Crystal record: ScWNi (Imma)

This crystal was built from ScWFe (Imma) by replacing Fe by Ni.

Structure relaxed by PBEsol in the program GPAW. Also run on that structure: r2SCAN (VASP) and MGGAC (VASP). Relaxed separately: the machine-learned potential MACE-MPA-0.

Computing times, on virtual CPUs of a shared Intel Xeon server
Method | k-points | One run
PBEsol (GPAW) | 9×9×9 | 3.9 min on 8 CPUs
r2SCAN (VASP) | 9×9×9 | not given
MGGAC (VASP) | 9×9×9 | not given
MACE-MPA-0 | n/a | under 1 s on 1 CPU
PBEsol+DMFT (w2dynamics) | 8×8×8 | not given
One run is the wall time to compute the 6-atom cell from scratch, at fixed geometry with those k-points, plus any analysis of its bands, orbitals and charges, which differs between methods. DMFT's k-points and times are for primitive cells, which can have fewer atoms, and one run covers its bands and all the iterations of its loop.

MGGAC is a meta-GGA whose exchange comes from a model hole and depends on the kinetic energy density alone. The density of states is a broadened average over interpolated bands, and can be 20% or more from the value at the Fermi level itself. The spins were started parallel, and another order may lie lower.

Formation energy (eV/atom): PBEsol gives −0.102, MACE-MPA-0 gives −0.120
Spin moment per atom (μB): PBEsol gives 0.04, r2SCAN gives 0.23, MGGAC gives 0.25
Volume per atom (Å³): PBEsol gives 15.74, MACE-MPA-0 gives 16.27
Bulk modulus (GPa): MACE-MPA-0 gives 150
Density of states at E_F (states/eV per atom): PBEsol gives 1.33, r2SCAN gives 0.90, MGGAC gives 0.87

It has no band gap in PBEsol, and the states at the Fermi level are mainly Ni d and W d. Dynamical mean-field theory (PBEsol+DMFT in w2dynamics; U = 8.5 eV and J = 0.93 eV on Ni d) describes the paramagnet at 600 K. Such results depend on U and J. The paramagnet is a Fermi liquid. It has a mass enhancement of 1.2 and no large unscreened d moment.

At 0 K, MACE-MPA-0 finds no imaginary vibration in a supercell of 48 atoms.

The crystal is orthorhombic (Imma). Its primitive cell in POSCAR format:
ScWNi
1.0
-2.503 2.5715 3.6671
2.503 -2.5715 3.6671
2.503 2.5715 -3.6671
Sc Ni W
2 2 2
Direct
0.873 0.623 0.25
0.127 0.377 0.75
0 0 0
0.5 0 0.5
0.5 0.5 0.5
0.5 0 0